Tetragonal Mg2ScZrAu2Ag2 from first principles

The starting structure is a calculated one from the Open Quantum Materials Database.

Method
Structure relaxed by r2SCAN in our DFT code. Relaxed separately: PBEsol (our DFT code) and the machine-learned potential PET-OMat-S.

Computing times, on virtual CPUs of a shared AMD EPYC server
Method | k-points | One run
r2SCAN (our DFT code) | 8×8×5 | 83 s on 1 CPU
PBEsol (our DFT code) | 8×8×5 | 51 s on 1 CPU
rSCAN (VASP) | 8×8×5 | not given
HSE06 (our DFT code) | 7×7×4 | 93 s on 4 CPUs
PET-OMat-S | n/a | under 1 s on 1 CPU
One run is the wall time to compute the 8-atom cell from scratch, at fixed geometry with those k-points, plus any analysis of its bands, orbitals and charges, which differs between methods.

The resistivity is only the part that phonons cause in a perfect, ordered crystal, by the Boltzmann equation with harmonic phonons and no thermal expansion. In tests, half of 74 compounds measured 1.1 to 2 times r2SCAN's value, or 1.2 to 2.1 times PBEsol's, in part from their defects. A quarter measured more, carbides often several times as much, and a few about a third less than was computed. Spin-orbit coupling is left out, and can matter with Au: in tests with Ta, W, Re, Ir and Pt, leaving it out put the resistivity 4 to 36% low. The mean over directions is the inverse of the mean conductivity, and is near a polycrystal's value.

Structure
The crystal is tetragonal (P-4m2). Its primitive cell in extended XYZ format, in Å:
8
Lattice="4.7538 0 0 0 4.7538 0 0 0 6.6082" pbc="T T T"
Mg 2.377 2.377 0
Mg 0 0 3.304
Sc 0 0 0
Zr 2.377 2.377 3.304
Ag 0 2.377 1.641
Ag 2.377 0 4.967
Au 0 2.377 4.922
Au 2.377 0 1.686

Properties
Method | Formation energy (eV/atom) | Volume per atom (Å³) | Resistivity from phonons at 300 K (mean over directions), in μΩ cm | Bulk modulus (GPa)
r2SCAN | −0.478 | 18.67 | 28.2 | n/a
PBEsol | −0.483 | 18.27 | 28.0 | 105
PET-OMat-S | −0.474 | 19.04 | n/a | 90

It has no band gap in r2SCAN. It has none in HSE06 either.

Stability
At 0 K, r2SCAN finds no imaginary vibration in a supercell of 144 atoms.